Crystal record: Pb2CdSn2Te3Se2 (Imm2)

This crystal was built from Pb2CdSn2Se5 (Imm2; itself made from PbSe by substitution) by replacing 60% of the Se by Te in an ordered pattern.

Method
We optimised the atoms and lattice with plane-wave r2SCAN in our DFT code, keeping the symmetry. We then ran the hybrid HSE06 (VASP) on the result. For comparison we relaxed it with PBEsol (our DFT code).

Computing times, on virtual CPUs of a shared AMD EPYC server
Method | k-points | One run
r2SCAN (our DFT code) | 6×6×6 | 2.8 min on 1 CPU
PBEsol (our DFT code) | 6×6×6 | 1.8 min on 1 CPU
LAK (VASP) | 6×6×6 | not given
HSE06 (VASP) | 3×3×3 | not given
LC-ωPBE (our DFT code) | 4×4×4 | 2.1 min on 4 CPUs
One run is the wall time to compute the 10-atom cell from scratch, at fixed geometry with those k-points, plus any analysis of its bands, orbitals and charges, which differs between methods. Semilocal runs correct the energies, forces and stresses of LC-ωPBE (our DFT code) for a coarse k-mesh, and a single run's time leaves them out.

A machine-learned potential finds that this structure, once disturbed, distorts and gains at least 12 meV per atom. Spin-orbit coupling is left out of the properties listed below, though the crystal holds Pb and Te.

Structure
The crystal is orthorhombic, Imm2 (No. 44), with a = 4.382 Å, b = 6.356 Å, c = 21.984 Å. Its sites are Se 2b (1/2, 0, 0.3020), 2b (1/2, 0, 0.1028); Te 2b (0, 1/2, 0.2091), 2b (0, 1/2, 0.0001), 2b (0, 1/2, 0.3939); Cd 2a (0, 0, 0.8003); Sn 2a (0, 0, 0.3874), 2a (0, 0, 0.5984); Pb 2a (0, 0, 0.0054), 2a (0, 0, 0.2007).

Properties
Method | Band gap (eV) | Formation energy (eV/atom) | Volume per atom (Å³)
r2SCAN | 0.21 | −0.439 | 30.61
HSE06 | 0.39 | n/a | n/a
PBEsol | 0.00 | −0.365 | 29.38

LC-ωPBE typically makes a semiconductor's gap 4.5 eV too wide. The hybrid LC-ωPBE in our DFT code disagrees on the band gap, giving 3.79 eV.

Stability
At 0 K, r2SCAN finds it unstable, with imaginary vibration at the zone centre (down to 81i cm⁻¹).